Computed properties of Ta6AlGa (P-6m2)

Ta6AlGa was built from Ti3Ga (P63/mmc) by making a 1 + 1 superlattice of Ga and Al (0001) planes, then replacing Ti by Ta.

We optimised the atoms and lattice with plane-wave PBEsol in GPAW, keeping the symmetry. For comparison we relaxed it with the machine-learned potential PET-OMat-S.

Computing times, on virtual CPUs of a shared server
Method | k-points | One run
PBEsol (GPAW) | 7×7×8 | 73 s on 4 CPUs
PET-OMat-S | n/a | under 1 s on 1 CPU
One run is the wall time to compute the 8-atom cell from scratch, at fixed geometry with those k-points, plus any analysis of its bands, orbitals and charges, which differs between methods.

A machine-learned potential finds that this structure, once disturbed, distorts and gains at least 98 meV per atom. The density of states is a broadened average over interpolated bands, and can be 20% or more from the value at the Fermi level itself.

Method | Formation energy (eV/atom) | Volume per atom (Å³) | Density of states at E_F (states/eV per atom)
PBEsol | −0.011 | 17.14 | 1.34
PET-OMat-S | −0.030 | 17.67 | n/a

It has no band gap in PBEsol, and the states at the Fermi level are mainly Ta d.

At 0 K, PET-OMat-S finds it unstable, with imaginary vibration at the zone centre (down to 78i cm⁻¹).

The crystal is hexagonal (P-6m2). Its primitive cell in JSON:
{"lattice_angstrom": [[5.7649, 0.0, 0.0], [-2.8825, 4.9926, 0.0], [0.0, 0.0, 4.7644]], "species": ["Ta", "Ta", "Ta", "Ta", "Ta", "Ta", "Al", "Ga"], "fractional": [[0.3299, 0.1649, 0.75], [0.166, 0.332, 0.25], [0.668, 0.834, 0.25], [0.8351, 0.6701, 0.75], [0.8351, 0.1649, 0.75], [0.166, 0.834, 0.25], [0.3333, 0.6667, 0.75], [0.6667, 0.3333, 0.25]]}